Relaxed structures: SiO2

In SiO2, a fraction x of the Si atoms was replaced by Ge. Every composition used one cell of 9 atoms with 3 of these sites, and the atoms and the lattice relaxed.

SiO2 (P3221), relaxed in RPBE:
{"group": "P3_221", "cell": {"a": 5.103, "c": 5.584}, "sites": [["O", "6c", 0.1772, 0.7611, 0.525], ["Si", "3a", 0, 0.4853, "1/3"]]}

Si2GeO6 (C2), relaxed in RPBE:
{"group": "C2", "cell": {"a": 8.953, "b": 5.08, "c": 5.642, "beta": 90.62}, "sites": [["Ge", "2a", 0, 0.5239, 0], ["O", "4c", 0.0739, 0.3223, 0.775], ["O", "4c", 0.1377, 0.7319, 0.1244], ["O", "4c", 0.2143, 0.9468, 0.5418], ["Si", "4c", 0.2353, 0.237, 0.6631]]}

GeO2 (P3221), relaxed in RPBE:
{"group": "P3_221", "cell": {"a": 5.191, "c": 5.84}, "sites": [["Ge", "3a", 0, 0.4608, "1/3"], ["O", "6c", 0.1097, 0.7097, 0.5703]]}
